Crystal record: PbTeWO6 (P3)

PbTeWO6 was built from BaTeWO6 (P3) by replacing Ba by Pb.

Method
VASP relaxed the cell in r2SCAN, with PBE PAW potentials (O, Te, W_sv, Pb_d), a 520 eV cutoff, Gaussian smearing of 0.02 eV. A copy was also relaxed with the hybrid HSE06 (VASP) and PBEsol (VASP).

Computing times, on virtual CPUs of a shared Intel Xeon server
Method | k-points | One run
r2SCAN (VASP) | 5×5×5 | not given
PBEsol (VASP) | 5×5×5 | not given
MS2 (GPAW) | 5×5×5 | 6.7 min on 2 CPUs
mTASK (VASP) | 5×5×5 | not given
DD-r2SCANH (VASP) | 3×3×3 | not given
HSE06 (VASP) | 3×3×3 | not given
One run is the wall time to compute the 9-atom cell from scratch, at fixed geometry with those k-points, plus any analysis of its bands, orbitals and charges, which differs between methods. One run of DD-r2SCANH (VASP) leaves out the run for its permittivity. Semilocal runs correct the energies, forces and stresses of HSE06 (VASP) for a coarse k-mesh, and a single run's time leaves them out.

Spin-orbit coupling is left out of the properties listed below, though the crystal holds Pb, Te and W. The HSE06 k-mesh is coarse, which can put its gap about 0.05 eV off.

Structure
{"space_group": "P3 (No. 143)", "abc_angstrom": [5.634, 5.634, 4.981], "angles": [90, 90, 120], "sites": [["O", "3d", 0.5398, 0.0005, 0.2258], ["O", "3d", 0.113, 0.3462, 0.6686], ["Te", "1c", 0.6667, 0.3333, 0.4212], ["Pb", "1a", 0, 0, 0.0008], ["W", "1b", 0.3333, 0.6667, 0.5046]]}

Te has 3 O at 1.91 Å; Pb has 3 O at 2.39 Å; W has 6 O at 1.80 to 2.15 Å.

Stability
At 0 K, PBEsol finds no imaginary vibration at the zone centre.

Properties
Property | r2SCAN | HSE06 | PBEsol
Band gap (eV) | 3.20 | 4.10 | 2.53
Formation energy (eV/atom) | −1.719 | −1.554 | −1.636
Volume per atom (Å³) | 15.22 | 15.66 | 14.95
Mean static permittivity | n/a | n/a | 34.9
Bulk modulus (GPa) | 50 | n/a | 53
Harmonic-mean electron mass (m_e) | 0.973 | 1.018 | 1.277

In r2SCAN the valence edge is mainly O p; the conduction edge is mainly W d. In GPAW, PBEsol gives a harmonic-mean electron mass of 1.084 m_e (while in VASP it gives 1.277 m_e).